Tetragonal Ag12NiIn3 from first principles

This crystal was modelled from Ag12CuIn3 (P4/mmm) by replacing Cu by Ni.

VASP relaxed the cell in r2SCAN, with PBE PAW potentials (Ni, Ag, In_d), a 500 eV cutoff, Gaussian smearing of 0.1 eV. A copy was also relaxed with PBEsol (VASP), the machine-learned potential SevenNet-l3i5 and SOGGA (VASP).

Computing times, on virtual CPUs of a shared Intel Xeon server
Method | k-points | One run
r2SCAN (VASP) | 8×8×2 | 4.1 min on 16 CPUs
PBEsol (VASP) | 8×8×2 | 98 s on 8 CPUs
SOGGA (VASP) | 8×8×2 | 2.5 min on 6 CPUs
SevenNet-l3i5 | n/a | under 1 s on 1 CPU
One run is the wall time to compute the 16-atom cell from scratch, at fixed geometry with those k-points, plus any analysis of its bands, orbitals and charges, which differs between methods.

The properties listed below are for a state with no moment on Ni. SOGGA is a GGA for solids, which keeps the gradient expansion to second order. The density of states is a broadened average over interpolated bands, and can be 20% or more from the value at the Fermi level itself.

The crystal is tetragonal (P4/mmm). Its primitive cell in fractional coordinates:
a, b, c = 4.177, 4.177, 16.196 Å; α, β, γ = 90°, 90°, 90°
Ni 0 0 0
Ag 0.5 0.5 0
Ag 0.5 0.5 0.5
Ag 0.5 0.5 0.2418
Ag 0.5 0.5 0.7582
Ag 0 0.5 0.112
Ag 0 0.5 0.888
Ag 0.5 0 0.112
Ag 0.5 0 0.888
Ag 0 0.5 0.3701
Ag 0 0.5 0.6299
Ag 0.5 0 0.3701
Ag 0.5 0 0.6299
In 0 0 0.5
In 0 0 0.2387
In 0 0 0.7613

Property | Method and value
Formation energy (eV/atom) | r2SCAN gives 0.021, PBEsol gives −0.001, SevenNet-l3i5 gives 0.021, SOGGA gives −0.010
Volume per atom (Å³) | r2SCAN gives 17.66, PBEsol gives 17.04, SevenNet-l3i5 gives 18.39, SOGGA gives 16.79
Bulk modulus (GPa) | SevenNet-l3i5 gives 87
Density of states within 0.4 eV of E_F (states/eV per atom) | r2SCAN gives 0.34, PBEsol gives 0.36, SOGGA gives 0.35

It has no band gap in r2SCAN.

At 0 K, SevenNet-l3i5 finds no imaginary vibration in a supercell of 64 atoms. In r2SCAN it is unstable against its elements.